Relaxed structures: PbSnTe2

In PbSnTe2, every Pb atom was replaced by Ge or Cd. Each began in the structure of PbSnTe2, and the atoms and the lattice relaxed within its symmetry.

PbSnTe2 (P4/mmm), relaxed in LDA (SIESTA):
{"group": "P4/mmm", "cell": {"a": 4.491, "c": 6.351}, "sites": [["Pb", "1c", 0.5, 0.5, 0], ["Sn", "1b", 0, 0, 0.5], ["Te", "1a", 0, 0, 0], ["Te", "1d", 0.5, 0.5, 0.5]]}

GeSnTe2 (P4/mmm), unstable to distortion according to a learned potential, relaxed in r2SCAN (VASP):
{"group": "P4/mmm", "cell": {"a": 4.372, "c": 6.182}, "sites": [["Ge", "1c", 0.5, 0.5, 0], ["Sn", "1b", 0, 0, 0.5], ["Te", "1a", 0, 0, 0], ["Te", "1d", 0.5, 0.5, 0.5]]}

GeSnTe2 (P4/mmm), unstable to distortion according to a learned potential, relaxed in LDA (SIESTA):
{"group": "P4/mmm", "cell": {"a": 4.323, "c": 6.113}, "sites": [["Ge", "1c", 0.5, 0.5, 0], ["Sn", "1b", 0, 0, 0.5], ["Te", "1a", 0, 0, 0], ["Te", "1d", 0.5, 0.5, 0.5]]}

CdSnTe2 (P4/mmm), relaxed in r2SCAN (VASP):
{"group": "P4/mmm", "cell": {"a": 4.393, "c": 6.218}, "sites": [["Cd", "1c", 0.5, 0.5, 0], ["Sn", "1b", 0, 0, 0.5], ["Te", "1a", 0, 0, 0], ["Te", "1d", 0.5, 0.5, 0.5]]}

CdSnTe2 (P4/mmm), relaxed in PBEsol (GPAW):
{"group": "P4/mmm", "cell": {"a": 4.324, "c": 6.12}, "sites": [["Cd", "1c", 0.5, 0.5, 0], ["Sn", "1b", 0, 0, 0.5], ["Te", "1a", 0, 0, 0], ["Te", "1d", 0.5, 0.5, 0.5]]}

CdSnTe2 (P4/mmm), relaxed in LDA (SIESTA):
{"group": "P4/mmm", "cell": {"a": 4.321, "c": 6.104}, "sites": [["Cd", "1c", 0.5, 0.5, 0], ["Sn", "1b", 0, 0, 0.5], ["Te", "1a", 0, 0, 0], ["Te", "1d", 0.5, 0.5, 0.5]]}

CdSnTe2 (P4/mmm), held on the lattice of PbSnTe2, relaxed in r2SCAN (VASP):
{"group": "P4/mmm", "cell": {"a": 4.563, "c": 6.469}, "sites": [["Cd", "1c", 0.5, 0.5, 0], ["Sn", "1b", 0, 0, 0.5], ["Te", "1a", 0, 0, 0], ["Te", "1d", 0.5, 0.5, 0.5]]}

CdSnTe2 (P4/mmm), held on the lattice of PbSnTe2, relaxed in PBEsol (GPAW):
{"group": "P4/mmm", "cell": {"a": 4.489, "c": 6.365}, "sites": [["Cd", "1c", 0.5, 0.5, 0], ["Sn", "1b", 0, 0, 0.5], ["Te", "1a", 0, 0, 0], ["Te", "1d", 0.5, 0.5, 0.5]]}

CdSnTe2 (P4/mmm), held on the lattice of PbSnTe2, relaxed in LDA (SIESTA):
{"group": "P4/mmm", "cell": {"a": 4.485, "c": 6.361}, "sites": [["Cd", "1c", 0.5, 0.5, 0], ["Sn", "1b", 0, 0, 0.5], ["Te", "1a", 0, 0, 0], ["Te", "1d", 0.5, 0.5, 0.5]]}
